Relaxed structures: Nb2MnAu9

In Nb2MnAu9, every Nb atom was replaced by Ti, Hf or Ta. Each began in the structure of Nb2MnAu9, and the atoms and the lattice relaxed within its symmetry.

Nb2MnAu9 (P4/mmm), spin-polarized, relaxed in optPBE-vdW (VASP) (doubtful):
{"group": "P4/mmm", "cell": {"a": 4.255, "c": 12.056}, "sites": [["Au", "1c", 0.5, 0.5, 0], ["Au", "2e", 0, 0.5, 0.5], ["Au", "2h", 0.5, 0.5, 0.3347], ["Au", "4i", 0, 0.5, 0.1667], ["Mn", "1a", 0, 0, 0], ["Nb", "2g", 0, 0, 0.3296]]}

Nb2MnAu9 (P4/mmm), spin-polarized, relaxed in r2SCAN (our DFT code) (doubtful):
{"group": "P4/mmm", "cell": {"a": 4.164, "c": 12.294}, "sites": [["Au", "1c", 0.5, 0.5, 0], ["Au", "2e", 0, 0.5, 0.5], ["Au", "2h", 0.5, 0.5, 0.3308], ["Au", "4i", 0, 0.5, 0.1642], ["Mn", "1a", 0, 0, 0], ["Nb", "2g", 0, 0, 0.332]]}

Nb2MnAu9 (P4/mmm), spin-polarized, relaxed in HSE06 (our DFT code) (doubtful):
{"group": "P4/mmm", "cell": {"a": 4.176, "c": 12.271}, "sites": [["Au", "1c", 0.5, 0.5, 0], ["Au", "2e", 0, 0.5, 0.5], ["Au", "2h", 0.5, 0.5, 0.332], ["Au", "4i", 0, 0.5, 0.1661], ["Mn", "1a", 0, 0, 0], ["Nb", "2g", 0, 0, 0.3331]]}

Ti2MnAu9 (P4/mmm), spin-polarized, relaxed in optPBE-vdW (VASP):
{"group": "P4/mmm", "cell": {"a": 4.137, "c": 12.567}, "sites": [["Au", "1c", 0.5, 0.5, 0], ["Au", "2e", 0, 0.5, 0.5], ["Au", "2h", 0.5, 0.5, 0.3326], ["Au", "4i", 0, 0.5, 0.1661], ["Mn", "1a", 0, 0, 0], ["Ti", "2g", 0, 0, 0.3306]]}

Ti2MnAu9 (P4/mmm), spin-polarized, relaxed in r2SCAN (our DFT code):
{"group": "P4/mmm", "cell": {"a": 4.03, "c": 12.817}, "sites": [["Au", "1c", 0.5, 0.5, 0], ["Au", "2e", 0, 0.5, 0.5], ["Au", "2h", 0.5, 0.5, 0.3316], ["Au", "4i", 0, 0.5, 0.1654], ["Mn", "1a", 0, 0, 0], ["Ti", "2g", 0, 0, 0.3302]]}

Hf2MnAu9 (P4/mmm), spin-polarized, relaxed in optPBE-vdW (VASP):
{"group": "P4/mmm", "cell": {"a": 4.267, "c": 12.261}, "sites": [["Au", "1c", 0.5, 0.5, 0], ["Au", "2e", 0, 0.5, 0.5], ["Au", "2h", 0.5, 0.5, 0.3328], ["Au", "4i", 0, 0.5, 0.1641], ["Hf", "2g", 0, 0, 0.3278], ["Mn", "1a", 0, 0, 0]]}

Ta2MnAu9 (P4/mmm), spin-polarized, unstable to distortion according to a learned potential, relaxed in optPBE-vdW (VASP):
{"group": "P4/mmm", "cell": {"a": 4.25, "c": 12.053}, "sites": [["Au", "1c", 0.5, 0.5, 0], ["Au", "2e", 0, 0.5, 0.5], ["Au", "2h", 0.5, 0.5, 0.3359], ["Au", "4i", 0, 0.5, 0.1683], ["Mn", "1a", 0, 0, 0], ["Ta", "2g", 0, 0, 0.3289]]}

Ta2MnAu9 (P4/mmm), spin-polarized, unstable to distortion according to a learned potential, relaxed in HSE06 (our DFT code) (doubtful):
{"group": "P4/mmm", "cell": {"a": 4.161, "c": 12.292}, "sites": [["Au", "1c", 0.5, 0.5, 0], ["Au", "2e", 0, 0.5, 0.5], ["Au", "2h", 0.5, 0.5, 0.3329], ["Au", "4i", 0, 0.5, 0.1681], ["Mn", "1a", 0, 0, 0], ["Ta", "2g", 0, 0, 0.3324]]}

Hf2MnAu9 (P4/mmm), held on the lattice of Nb2MnAu9, spin-polarized, relaxed in PBEsol (our DFT code) (doubtful):
{"group": "P4/mmm", "cell": {"a": 4.134, "c": 12.027}, "sites": [["Au", "1c", 0.5, 0.5, 0], ["Au", "2e", 0, 0.5, 0.5], ["Au", "2h", 0.5, 0.5, 0.3317], ["Au", "4i", 0, 0.5, 0.1622], ["Hf", "2g", 0, 0, 0.3276], ["Mn", "1a", 0, 0, 0]]}

Hf2MnAu9 (P4/mmm), held on the lattice of Nb2MnAu9, spin-polarized, relaxed in optPBE-vdW (VASP):
{"group": "P4/mmm", "cell": {"a": 4.256, "c": 12.054}, "sites": [["Au", "1c", 0.5, 0.5, 0], ["Au", "2e", 0, 0.5, 0.5], ["Au", "2h", 0.5, 0.5, 0.332], ["Au", "4i", 0, 0.5, 0.1633], ["Hf", "2g", 0, 0, 0.3279], ["Mn", "1a", 0, 0, 0]]}

Hf2MnAu9 (P4/mmm), held on the lattice of Nb2MnAu9, spin-polarized, relaxed in r2SCAN (our DFT code):
{"group": "P4/mmm", "cell": {"a": 4.163, "c": 12.296}, "sites": [["Au", "1c", 0.5, 0.5, 0], ["Au", "2e", 0, 0.5, 0.5], ["Au", "2h", 0.5, 0.5, 0.3337], ["Au", "4i", 0, 0.5, 0.1642], ["Hf", "2g", 0, 0, 0.3284], ["Mn", "1a", 0, 0, 0]]}
